Computed properties of Rb2AuBr4 (P4/mmm)

Rb2AuBr4 was built from K2AuBr4 (P4/mmm) by replacing K by Rb.

How was it computed?
r2SCAN: meta-GGA DFT (VASP), gave the structure
PBEsol: plane-wave DFT (GPAW), relaxed for itself
PET-OMAD-S: machine-learned potential, relaxed for itself

Computing times, on virtual CPUs of a shared Intel Xeon server
Method | k-points | One run
r2SCAN (VASP) | 5×5×8 | not given
r2SCAN (GPAW) | 5×5×8 | 3.1 min on 8 CPUs
PBEsol (GPAW) | 5×5×8 | 2.6 min on 2 CPUs
PET-OMAD-S | n/a | under 1 s on 1 CPU
One run is the wall time to compute the 7-atom cell from scratch, at fixed geometry with those k-points, plus any analysis of its bands, orbitals and charges, which differs between methods.

The formation energy's elemental references include the Br2 molecule. The density of states is a broadened average over interpolated bands, and can be 20% or more from the value at the Fermi level itself.

What does the calculation predict?
Formation energy (eV/atom): r2SCAN gives −1.346, PBEsol gives −1.204, PET-OMAD-S gives −1.173
Volume per atom (Å³): r2SCAN gives 37.80, PBEsol gives 36.47, PET-OMAD-S gives 36.15
Bulk modulus (GPa): r2SCAN gives 11, PBEsol gives 11, PET-OMAD-S gives 11
Density of states within 0.4 eV of E_F (states/eV per atom): r2SCAN gives 0.33, PBEsol gives 0.30

It has no band gap in r2SCAN, and the states at the Fermi level are mainly Br p and Au d. The hybrid HSE06 in the program VASP has no result, as it failed a test of convergence. The hybrid MN12-SX in the program VASP has no result, as it failed a test of convergence.

What is known of its stability?
At 0 K, PBEsol finds no imaginary vibration at the zone centre, though PET-OMAD-S finds a vibration that is very soft or unstable.

Where are the atoms?
The crystal is tetragonal (P4/mmm). Its primitive cell in extended XYZ format, in Å:
7
Lattice="7.6441 0 0 0 7.6441 0 0 0 4.5285" pbc="T T T"
Rb 0 3.822 2.264
Rb 3.822 0 2.264
Br 1.826 1.826 0
Br 5.819 5.819 0
Br 5.819 1.826 0
Br 1.826 5.819 0
Au 0 0 0